Relaxed structures: Ga2AlB3N2As4

In Ga2AlB3N2As4, every As atom was replaced by P or Sb. Each began in the structure of Ga2AlB3N2As4, and the atoms and the lattice relaxed within its symmetry.

Ga2AlB3N2P4 (Cm), relaxed in r2SCAN:
{"group": "Cm", "cell": {"a": 17.425, "b": 3.305, "c": 5.812, "beta": 109.17}, "sites": [["Al", "2a", 0.1177, 0, 0.1168], ["B", "2a", 0.1187, 0.5, 0.6168], ["B", "2a", 0.4433, 0, 0.7756], ["B", "2a", 0.4446, 0.5, 0.2791], ["Ga", "2a", 0.309, 0, 0.9723], ["Ga", "2a", 0.311, 0.5, 0.4802], ["N", "2a", 0.3481, 0.5, 0.186], ["N", "2a", 0.3492, 0, 0.6783], ["P", "2a", 0.1637, 0, 0.8017], ["P", "2a", 0.1712, 0.5, 0.3704], ["P", "2a", 0.4807, 0.5, 0.9818], ["P", "2a", 0.4927, 0, 0.491]]}

Ga2AlB3N2Sb4 (Cm), relaxed in r2SCAN:
{"group": "Cm", "cell": {"a": 18.634, "b": 3.43, "c": 6.933, "beta": 105.23}, "sites": [["Al", "2a", 0.0882, 0, 0.2044], ["B", "2a", 0.134, 0.5, 0.6954], ["B", "2a", 0.3822, 0, 0.9294], ["B", "2a", 0.4435, 0.5, 0.5607], ["Ga", "2a", 0.3229, 0.5, 0.1867], ["Ga", "2a", 0.3298, 0, 0.611], ["N", "2a", 0.3529, 0, 0.0975], ["N", "2a", 0.3606, 0.5, 0.4814], ["Sb", "2a", 0.0164, 0.5, 0.4814], ["Sb", "2a", 0.1707, 0.5, 0.0313], ["Sb", "2a", 0.1835, 0, 0.567], ["Sb", "2a", 0.4652, 0.5, 0.9039]]}

Ga2AlB3N2Sb4 (Cm), held on the lattice of Ga2AlB3N2As4, relaxed in PBEsol:
{"group": "Cm", "cell": {"a": 17.977, "b": 3.404, "c": 6.004, "beta": 109.19}, "sites": [["Al", "2a", 0.0985, 0, 0.2994], ["B", "2a", 0.116, 0.5, 0.7682], ["B", "2a", 0.4278, 0, 0.6747], ["B", "2a", 0.4336, 0.5, 0.1865], ["Ga", "2a", 0.3087, 0.5, 0.3672], ["Ga", "2a", 0.3088, 0, 0.8811], ["N", "2a", 0.3439, 0, 0.5674], ["N", "2a", 0.3496, 0.5, 0.0994], ["Sb", "2a", 0.002, 0.5, 0.4407], ["Sb", "2a", 0.1747, 0, 0], ["Sb", "2a", 0.2003, 0.5, 0.5657], ["Sb", "2a", 0.486, 0.5, 0.8997]]}
